Crystal record: CaAlSi (I41md)

This crystal was built from YAlSi (I41md) by replacing Y by Ca.

r2SCAN: meta-GGA DFT, gave the structure
PBEsol: plane-wave DFT, relaxed for itself

Computing times, on virtual CPUs of a shared AMD EPYC server
Method | k-points | One run
r2SCAN | 10×10×10 | 57 s on 1 CPU
PBEsol | 10×10×10 | 42 s on 1 CPU
r2SCAN+SOC | 10×10×10 | 3.1 min on 1 CPU
HSE06 | 10×10×10 | 64 s on 8 CPUs
One run is the wall time to compute the 6-atom cell from scratch, at fixed geometry with those k-points, plus any analysis of its bands, orbitals and charges, which differs between methods.

The plasma energy is the unscreened one, from the bands' slopes on the Fermi surface, which was sampled on a fine grid of its own, and not on the k-mesh. It is not the plasmon's energy, which is shifted by transitions between bands. Among metals that have been measured, Drude fits to optical data mostly come within 10% of such values for simple and noble metals. They are up to about 40% lower for transition metals and their compounds, and lower still for strongly correlated ones. The mean over directions is a root mean square. The resistivity is only the part that phonons cause in a perfect, ordered crystal, by the Boltzmann equation with harmonic phonons and no thermal expansion. In tests, half of 74 compounds measured 1.1 to 2 times r2SCAN's value, or 1.2 to 2.1 times PBEsol's, in part from their defects. A quarter measured more, carbides often several times as much, and a few about a third less than was computed. With a mean free path under about 3 nm a real metal's resistivity begins to saturate. That is left out, and may be why PBEsol puts titanium's and vanadium's about 25% high. Vanadium's is 60% high in r2SCAN, which makes its coupling too strong. The mean over directions is the inverse of the mean conductivity, and is near a polycrystal's value.

The crystal is tetragonal (I41md). Its primitive cell in extended XYZ format, in Å:
6
Lattice="-4.2466 0 0 0 4.2466 0 2.1233 -2.1233 -7.3221" pbc="T T T"
Al -2.123 2.123 -1.227
Al 0 2.123 -4.888
Si 0 0 -6.123
Si 0 2.123 -2.462
Ca 0 0 -0.018
Ca -2.123 0 -3.679

Formation energy (eV/atom): r2SCAN gives −0.434, PBEsol gives −0.400
Volume per atom (Å³): r2SCAN gives 22.01, PBEsol gives 21.51
Resistivity from phonons at 300 K (mean over directions), in μΩ cm: r2SCAN gives 73.2, PBEsol gives 101.5
Drude plasma energy (mean over directions), in eV: r2SCAN gives 3.96, PBEsol gives 3.95

It has no band gap in r2SCAN. It has none in HSE06 either.

A sample of this composition has been made, with a cell that fits P6/mmm (Lorenz et al., 2003).

At 0 K, r2SCAN finds no imaginary vibration in a supercell of 162 atoms.